Relaxed structures: GeSi3

In GeSi3, one Ge atom in 8 was replaced by Ga, Sn or Sb. All runs used one cell of 32 atoms, in which the atoms and the lattice relaxed.

GeSi3 (P-3m1), relaxed in r2SCAN (VASP):
{"group": "P-3m1", "cell": {"a": 3.868, "c": 12.774}, "sites": [["Ge", "2d", "1/3", "2/3", 0.2192], ["Si", "2d", "1/3", "2/3", 0.0302], ["Si", "2d", "1/3", "2/3", 0.5306], ["Si", "2d", "1/3", "2/3", 0.7158]]}

GeSi3 (P-3m1), relaxed in PBE (GPAW):
{"group": "P-3m1", "cell": {"a": 3.905, "c": 12.879}, "sites": [["Ge", "2d", "1/3", "2/3", 0.7805], ["Si", "2d", "1/3", "2/3", 0.2849], ["Si", "2d", "1/3", "2/3", 0.4697], ["Si", "2d", "1/3", "2/3", 0.9702]]}

Ga substituting for Ge in GeSi3 (P-3m1), 1 in 8, relaxed in r2SCAN (VASP):
{"group": "P3m1", "cell": {"a": 7.722, "c": 12.821}, "sites": [["Ga", "1a", 0, 0, 0.7843], ["Ge", "1c", "2/3", "1/3", 0.2174], ["Ge", "3d", 0.0025, 0.5013, 0.7809], ["Ge", "3d", 0.1672, 0.3343, 0.2192], ["Si", "1a", 0, 0, 0.2848], ["Si", "1a", 0, 0, 0.4691], ["Si", "1a", 0, 0, 0.97], ["Si", "1c", "2/3", "1/3", 0.029], ["Si", "1c", "2/3", "1/3", 0.5318], ["Si", "1c", "2/3", "1/3", 0.7162], ["Si", "3d", 0.0011, 0.5006, 0.9693], ["Si", "3d", 0.1655, 0.3309, 0.714], ["Si", "3d", 0.1661, 0.3323, 0.0314], ["Si", "3d", 0.1674, 0.3347, 0.5309], ["Si", "3d", 0.5004, 0.0008, 0.4686], ["Si", "3d", 0.5005, 0.001, 0.2848]]}

Ga substituting for Ge in GeSi3 (P-3m1), 1 in 8, relaxed in PBE (GPAW):
{"group": "P3m1", "cell": {"a": 7.798, "c": 12.936}, "sites": [["Ga", "1a", 0, 0, 0.7845], ["Ge", "1c", "2/3", "1/3", 0.2176], ["Ge", "3d", 0.0026, 0.5013, 0.7807], ["Ge", "3d", 0.1672, 0.3345, 0.2195], ["Si", "1a", 0, 0, 0.2854], ["Si", "1a", 0, 0, 0.4693], ["Si", "1a", 0, 0, 0.9714], ["Si", "1c", "2/3", "1/3", 0.0286], ["Si", "1c", "2/3", "1/3", 0.5316], ["Si", "1c", "2/3", "1/3", 0.7156], ["Si", "3d", 0.0012, 0.5006, 0.9698], ["Si", "3d", 0.166, 0.3319, 0.7129], ["Si", "3d", 0.1663, 0.3325, 0.0313], ["Si", "3d", 0.1675, 0.3349, 0.5303], ["Si", "3d", 0.5005, 0.0009, 0.4688], ["Si", "3d", 0.5006, 0.0012, 0.2854]]}

Sn substituting for Ge in GeSi3 (P-3m1), 1 in 8, relaxed in r2SCAN (VASP):
{"group": "P3m1", "cell": {"a": 7.777, "c": 12.842}, "sites": [["Ge", "1c", "2/3", "1/3", 0.2177], ["Ge", "3d", 0.0008, 0.5004, 0.7804], ["Ge", "3d", 0.1674, 0.3348, 0.2209], ["Si", "1a", 0, 0, 0.2844], ["Si", "1a", 0, 0, 0.4696], ["Si", "1a", 0, 0, 0.9812], ["Si", "1c", "2/3", "1/3", 0.0289], ["Si", "1c", "2/3", "1/3", 0.5309], ["Si", "1c", "2/3", "1/3", 0.7158], ["Si", "3d", 0.0007, 0.5003, 0.9697], ["Si", "3d", 0.1676, 0.3353, 0.5283], ["Si", "3d", 0.1679, 0.3358, 0.0328], ["Si", "3d", 0.1734, 0.3468, 0.7119], ["Si", "3d", 0.5006, 0.0013, 0.4682], ["Si", "3d", 0.5007, 0.0014, 0.2842], ["Sn", "1a", 0, 0, 0.7827]]}

Sn substituting for Ge in GeSi3 (P-3m1), 1 in 8, relaxed in PBE (GPAW):
{"group": "P3m1", "cell": {"a": 7.849, "c": 12.946}, "sites": [["Ge", "1c", "2/3", "1/3", 0.2181], ["Ge", "3d", 0.0008, 0.5004, 0.7802], ["Ge", "3d", 0.1674, 0.3348, 0.2211], ["Si", "1a", 0, 0, 0.2849], ["Si", "1a", 0, 0, 0.4698], ["Si", "1a", 0, 0, 0.981], ["Si", "1c", "2/3", "1/3", 0.0287], ["Si", "1c", "2/3", "1/3", 0.5306], ["Si", "1c", "2/3", "1/3", 0.7153], ["Si", "3d", 0.0007, 0.5003, 0.97], ["Si", "3d", 0.1676, 0.3352, 0.528], ["Si", "3d", 0.1679, 0.3357, 0.0324], ["Si", "3d", 0.1731, 0.3463, 0.7113], ["Si", "3d", 0.5006, 0.0013, 0.4685], ["Si", "3d", 0.5007, 0.0014, 0.2849], ["Sn", "1a", 0, 0, 0.7823]]}

Sb substituting for Ge in GeSi3 (P-3m1), 1 in 8, relaxed in r2SCAN (VASP):
{"group": "P3m1", "cell": {"a": 7.785, "c": 12.8}, "sites": [["Ge", "1c", "2/3", "1/3", 0.2192], ["Ge", "3d", 0.1668, 0.3335, 0.2212], ["Ge", "3d", 0.5017, 0.0034, 0.7821], ["Sb", "1a", 0, 0, 0.7794], ["Si", "1a", 0, 0, 0.2854], ["Si", "1a", 0, 0, 0.471], ["Si", "1a", 0, 0, 0.9818], ["Si", "1c", "2/3", "1/3", 0.0301], ["Si", "1c", "2/3", "1/3", 0.5294], ["Si", "1c", "2/3", "1/3", 0.714], ["Si", "3d", 0.1679, 0.3358, 0.5272], ["Si", "3d", 0.1683, 0.3365, 0.0321], ["Si", "3d", 0.178, 0.356, 0.7106], ["Si", "3d", 0.5002, 0.0004, 0.971], ["Si", "3d", 0.5005, 0.001, 0.284], ["Si", "3d", 0.5006, 0.0013, 0.4685]]}

Sb substituting for Ge in GeSi3 (P-3m1), 1 in 8, relaxed in PBE (GPAW):
{"group": "P3m1", "cell": {"a": 7.855, "c": 12.908}, "sites": [["Ge", "1c", "2/3", "1/3", 0.2196], ["Ge", "3d", 0.1666, 0.3333, 0.2216], ["Ge", "3d", 0.5018, 0.0036, 0.7819], ["Sb", "1a", 0, 0, 0.7785], ["Si", "1a", 0, 0, 0.2863], ["Si", "1a", 0, 0, 0.4714], ["Si", "1a", 0, 0, 0.9811], ["Si", "1c", "2/3", "1/3", 0.03], ["Si", "1c", "2/3", "1/3", 0.5289], ["Si", "1c", "2/3", "1/3", 0.713], ["Si", "3d", 0.1679, 0.3358, 0.5269], ["Si", "3d", 0.1681, 0.3361, 0.0317], ["Si", "3d", 0.1778, 0.3556, 0.71], ["Si", "3d", 0.5002, 0.0004, 0.9714], ["Si", "3d", 0.5005, 0.0009, 0.2847], ["Si", "3d", 0.5006, 0.0011, 0.4688]]}
